Computed properties of NiPd5In4 (C2/m)

NiPd5In4 was derived from NiAu5In4 (C2/m) by replacing Au by Pd.

The geometry is from r2SCAN (500 eV cutoff) under symmetry constraints. Values from the hybrid HSE06 and PBEsol follow a separate relaxation.

Computing times, on virtual CPUs of a shared Intel Xeon server
Method | k-points | One run
r2SCAN | 7×6×7 | 3.4 min on 1 CPU
PBEsol | 7×6×7 | 2.3 min on 1 CPU
r2SCAN+rVV10 | 7×6×7 | 2 min on 4 CPUs
HSE06 | 7×6×7 | 2 min on 12 CPUs
One run is the wall time to compute the 10-atom cell from scratch, at fixed geometry with those k-points, plus any analysis of its bands, orbitals and charges, which differs between methods.

r2SCAN: This metal's shear constants change too much with the k-mesh or smearing to give. The properties listed below are for a state with no moment on Ni. HSE06 tends to make a metal's bands too wide and its moments too large, so a GGA is often nearer to measurement. The density of states is a broadened average over interpolated bands, and can be 20% or more from the value at the Fermi level itself.

The crystal is monoclinic (C2/m). Its primitive cell in extended XYZ format, in Å:
10
Lattice="0 3.9583 0 -0.8371 0 5.4075 8.6803 -1.9791 -0.0634" pbc="T T T"
Ni 0 0 0
In 2.045 0 1.622
In 5.798 1.979 3.722
In 7.297 0 0.998
In 0.547 1.979 4.346
Pd -0.419 0 2.704
Pd 4.264 0 4.813
Pd 3.58 1.979 0.531
Pd 4.816 0 2.113
Pd 3.028 1.979 3.231

Property | Method and value
Formation energy (eV/atom) | r2SCAN gives −0.331, HSE06 gives −0.426, PBEsol gives −0.273
Volume per atom (Å³) | r2SCAN gives 18.56, HSE06 gives 18.65, PBEsol gives 18.18
Bulk modulus (GPa) | r2SCAN gives 113, PBEsol gives 118
Density of states at E_F (states/eV per atom) | r2SCAN gives 0.39, HSE06 gives 0.30, PBEsol gives 0.42
Highest phonon at Γ (cm⁻¹) | PBEsol gives 228

It has no band gap in r2SCAN. It has none in HSE06 either. With 10×7×10 k-points in place of 7×6×7, r2SCAN gives a density of states at E_F of 0.35 states/eV per atom.

At 0 K, PBEsol finds no imaginary vibration at the zone centre.